Crystal record: Li3CuCl4 (I-42m)

Li3CuCl4 was built from Ag3CuCl4 (I-42m) by replacing Ag by Li.

PBEsol: plane-wave DFT (our DFT code), gave the structure
HSE06: hybrid DFT (our DFT code), relaxed for itself
PET-OMat-S: machine-learned potential, relaxed for itself

Computing times, on virtual CPUs of a shared AMD EPYC server
Method | k-points | One run
PBEsol (our DFT code) | 6×6×6 | 26 s on 1 CPU
mBEEF (VASP) | 6×6×6 | not given
r2SCAN (our DFT code) | 6×6×6 | 21 s on 1 CPU
SOGGA11-X (VASP) | 3×3×3 | not given
HSE06 (our DFT code) | 3×3×3 | 40 s on 1 CPU
PET-OMat-S | n/a | under 1 s on 1 CPU
One run is the wall time to compute the 8-atom cell from scratch, at fixed geometry with those k-points, plus any analysis of its bands, orbitals and charges, which differs between methods. Semilocal runs correct the energies, forces and stresses of SOGGA11-X (VASP) and HSE06 (our DFT code) for a coarse k-mesh, and a single run's time leaves them out.

The HSE06 k-mesh is coarse, which can put its gap about 0.1 eV off.

Property | PBEsol | HSE06 | PET-OMat-S
Band gap (eV) | 2.80 | 4.58 | n/a
Formation energy (eV/atom) | −1.506 | −1.638 | −1.620
Volume per atom (Å³) | 19.65 | 20.44 | 20.48
Mean static permittivity | 4.9 | n/a | n/a
Bulk modulus (GPa) | 31 | n/a | 29
Harmonic-mean electron mass (m_e) | 0.450 | 0.460 | n/a

In PBEsol the gap is nearly direct; the valence edge is mainly Cu d; the conduction edge is mainly Li s and Cl s. SOGGA11-X typically makes a semiconductor's gap 1.6 eV too wide. The hybrid SOGGA11-X in the program VASP disagrees on the band gap, giving 6.89 eV. Local-orbital vdW-DF2 in the program SIESTA has no result, as it relaxes the parent to another structure.

At 0 K, PBEsol finds no imaginary vibration at the zone centre.

data_Li3CuCl4
_symmetry_space_group_name_H-M 'I-42m'
_symmetry_Int_Tables_number 121
_cell_length_a 5.399
_cell_length_b 5.399
_cell_length_c 10.784
_cell_angle_alpha 90
_cell_angle_beta 90
_cell_angle_gamma 90
loop_
_atom_site_label
_atom_site_fract_x
_atom_site_fract_y
_atom_site_fract_z
Cl1 0.2542 0.2542 0.1233
Cu1 0 0 0.5
Li1 0 0 0
Li2 0 0.5 0.25

Li has 4 Cl at 2.35 Å; Cu has 4 Cl at 2.30 Å.